Crystal record: Ba2SbTaO6 (Fm-3m)

Ba2SbTaO6 was modelled from Pb2BiTaO6 (Fm-3m; itself made from Ba2BiTaO6 by substitution) by replacing Pb by Ba, then replacing Bi by Sb.

How was it computed?
Structure relaxed by LDA in the program GPAW. Also run on that structure: the hybrid HSEsol (VASP). Relaxed separately: the machine-learned potential MACE-MPA-0.

Computing times, on virtual CPUs of a shared server
Method | k-points | One run
LDA (GPAW) | 5×5×5 | 2.2 min on 2 CPUs
TPSS (VASP) | 5×5×5 | not given
HSEsol (VASP) | 3×3×3 | not given
MACE-MPA-0 | n/a | under 1 s on 1 CPU
One run is the wall time to compute the 10-atom cell from scratch, at fixed geometry with those k-points, plus any analysis of its bands, orbitals and charges, which differs between methods.

A machine-learned potential finds that this structure, once disturbed, distorts and gains at least 34 meV per atom. The HSEsol k-mesh misses a band edge, which was reached by a step of 0.45 eV along the LDA bands.

What does the calculation predict?
Property | LDA | HSEsol | MACE-MPA-0
Band gap (eV) | 1.63 | 2.57 | n/a
Formation energy (eV/atom) | −2.842 | n/a | −2.660
Volume per atom (Å³) | 14.84 | n/a | 15.90
Bulk modulus (GPa) | 153 | n/a | 133
Shear modulus (GPa) | 63 | n/a | 50
Debye temperature from elasticity (K) | 393 | n/a | 355

In LDA the gap is direct; the valence edge is mainly O p and Sb s; the conduction edge is mainly Ta d.

What is known of its stability?
At 0 K, LDA finds it unstable, with imaginary vibration at the zone centre (down to 124i cm⁻¹).

Where are the atoms?
data_Ba2SbTaO6
_symmetry_space_group_name_H-M 'Fm-3m'
_symmetry_Int_Tables_number 225
_cell_length_a 8.404
_cell_length_b 8.404
_cell_length_c 8.404
_cell_angle_alpha 90
_cell_angle_beta 90
_cell_angle_gamma 90
loop_
_atom_site_label
_atom_site_fract_x
_atom_site_fract_y
_atom_site_fract_z
O1 0 0 0.2659
Ta1 0 0 0.5
Ba1 0.25 0.25 0.25
Sb1 0 0 0